Bi2LaInO6 (R3)

Bi2LaInO6 was derived from BiAlO3 (R3c) by replacing 50% of the Al by La in an ordered pattern, then replacing Al by In.

Method
VASP relaxed the cell in HSE06, with PBE PAW potentials (O, In_d, La, Bi_d), a 520 eV cutoff, Gaussian smearing of 0.02 eV, 25% exact exchange screened at 0.2 1/Å, and energies, forces and stresses corrected to twice the k-points along each axis by r2SCAN's change. A copy was also relaxed with r2SCAN (VASP) and the machine-learned potential MACE-MPA-0+D3(BJ).

Computing times, on virtual CPUs of a shared Intel Xeon server
Method | k-points | One run
HSE06 (VASP) | 2×2×2 | 9.9 min on 2 CPUs
r2SCAN (VASP) | 5×5×5 | 4.8 min on 2 CPUs
r2SCAN+rVV10 (VASP) | 5×5×5 | 9.7 min on 1 CPU
DD-RSH-CAM (VASP) | 3×3×3 | 3.5 min on 12 CPUs
HSE06+BSE (VASP) | 5×5×5 | 22 min on 16 CPUs
MACE-MPA-0+D3(BJ) | n/a | under 1 s on 1 CPU
One run is the wall time to compute the 10-atom cell from scratch, at fixed geometry with those k-points, plus any analysis of its bands, orbitals and charges, which differs between methods. One run of DD-RSH-CAM (VASP) leaves out the run for its permittivity. Semilocal runs correct the energies, forces and stresses of HSE06 (VASP) for a coarse k-mesh, and a single run's time leaves them out. The time of a method with +BSE in its name includes its semilocal bands and screening, but not the run whose gap it borrows.

Spin-orbit coupling is left out of the properties listed below, though the crystal holds Bi. Optical values are for the mean permittivity over polarisations, from direct transitions, broadened by 0.1 eV or more, and lack excitons, local fields and phonons. They have a k-mesh of their own (8×8×8), which can leave them a few per cent off. For HSE06 they come from its own bands, often on a coarser mesh. The onset of absorption is not the band gap. In tests on known crystals, it was typically 23% too low in PBEsol and 8% too low in r2SCAN, but 9% too high with the hybrid HSE06. In tests on transparent crystals, the index at 589 nm was typically 11% too high in PBEsol and 6% too high in r2SCAN, and 3 or 4% off with the hybrid HSE06. The HSE06 k-mesh is coarse, which can put its gap about 0.1 eV off.

Properties
Property | HSE06 | r2SCAN | MACE-MPA-0+D3(BJ)
Band gap (eV) | 4.20 | 3.36 | n/a
Formation energy (eV/atom) | −1.842 | −2.007 | −2.061
Volume per atom (Å³) | 16.15 | 15.92 | 15.82
Onset of strong absorption (10 per μm), in eV | 4.48 | 3.59 | n/a
Reflectance at 589 nm (%) | 13.8 | 17.8 | n/a
Refractive index at 589 nm | 2.18 | 2.46 | n/a

In HSE06 the gap is indirect; the conduction edge is mainly Bi p and O p.

Stability
At 0 K, MACE-MPA-0+D3(BJ) finds no imaginary vibration in a supercell of 80 atoms.

Structure
{"space_group": "R3 (No. 146, hexagonal axes)", "abc_angstrom": [6.081, 6.081, 15.134], "angles": [90, 90, 120], "sites": [["O", "9b", 0.083, 0.3972, 0.2839], ["O", "9b", 0.3051, 0.2472, 0.1142], ["La", "3a", 0, 0, 0.2363], ["In", "3a", 0, 0, 0.7257], ["Bi", "3a", 0, 0, 0.0188], ["Bi", "3a", 0, 0, 0.5178]]}